Crystal record: KAlSn2O6 (P4/mmm)

KAlSn2O6 was modelled from KYTi2O6 (P4/mmm; itself made from SrTiO3 by substitution) by replacing Ti by Sn, then replacing Y by Lu, then replacing Lu by Al.

Method
The geometry is from PBEsol (VASP, 520 eV cutoff) under symmetry constraints. Values from the machine-learned potential MACE-MPA-0 follow a separate relaxation.

Computing times, on virtual CPUs of a shared server
Method | k-points | One run
PBEsol (VASP) | 8×8×4 | 89 s on 4 CPUs
MACE-MPA-0 | n/a | under 1 s on 1 CPU
One run is the wall time to compute the 10-atom cell from scratch, at fixed geometry with those k-points, plus any analysis of its bands, orbitals and charges, which differs between methods.

A machine-learned potential finds that this structure, once disturbed, distorts and gains at least 453 meV per atom. The density of states is a broadened average over interpolated bands, and can be 20% or more from the value at the Fermi level itself. The orbitals' densities at the program's own Fermi level add up to more than the PBEsol density of states. Two such values in three are over 10% too low, and some by half.

Structure
The crystal is tetragonal (P4/mmm). Its primitive cell in POSCAR format:
KAlSn2O6
1.0
4.0002 0 0
0 4.0002 0
0 0 7.9624
O K Sn Al
6 1 2 1
Direct
0 0.5 0.1969
0.5 0 0.1969
0.5 0.5 0
0 0.5 0.8031
0.5 0 0.8031
0.5 0.5 0.5
0 0 0.5
0.5 0.5 0.2455
0.5 0.5 0.7545
0 0 0

Properties
Formation energy (eV/atom): PBEsol gives −1.432, MACE-MPA-0 gives −1.470
Volume per atom (Å³): PBEsol gives 12.74, MACE-MPA-0 gives 13.10
Density of states at E_F (states/eV per atom): PBEsol gives 0.05

It has no band gap in PBEsol, and the states at the Fermi level are mainly O p.

Stability
At 0 K, MACE-MPA-0 finds it unstable, with imaginary vibration at the zone centre (down to 351i cm⁻¹).